FeCoTe2 (Imm2)

The starting structure is that of FeTe (P6_3/mmc), with 1/2 of the Fe replaced by Co in one ordered arrangement.

PBEsol: plane-wave DFT, gave the structure
SevenNet-l3i5: machine-learned potential, relaxed for itself

Computing times, on virtual CPUs of a shared Intel Xeon (Granite Rapids) server
Method | k-points | One run
PBEsol | 11×11×11 | 3.4 min on 16 CPUs
SevenNet-l3i5 | n/a | 1 s on 1 CPU
One run is the wall time to compute the 8-atom cell from scratch, at fixed geometry with those k-points, plus any analysis of its bands, orbitals and charges, which differs between methods.

The density of states is a broadened average over interpolated bands, and can be 20% or more from the value at the Fermi level itself. The spins were started parallel, and another order may lie lower.

The crystal is orthorhombic (Imm2). Its primitive cell in extended XYZ format, in Å:
8
Lattice="-1.9667 5.102 3.4092 1.9667 -5.102 3.4092 1.9667 5.102 -3.4092" pbc="T T T"
Fe 0 9.012 0.014
Fe 0 1.192 0.014
Co 1.967 -1.323 3.394
Co 1.967 1.323 3.394
Te 1.967 2.517 -1.137
Te 0 0 4.485
Te 0 2.585 2.272
Te 1.967 0 1.202

Property | PBEsol | SevenNet-l3i5
Formation energy (eV/atom) | −0.045 | −0.019
Spin moment per atom (μB) | 0.38 | n/a
Volume per atom (Å³) | 17.10 | 17.39
Density of states at E_F (states/eV per atom) | 0.89 | n/a

It has no band gap in PBEsol, and the states at the Fermi level are mainly Fe d and Co d.

At 0 K, SevenNet-l3i5 finds it unstable, with imaginary vibration at the zone centre (down to 51i cm⁻¹).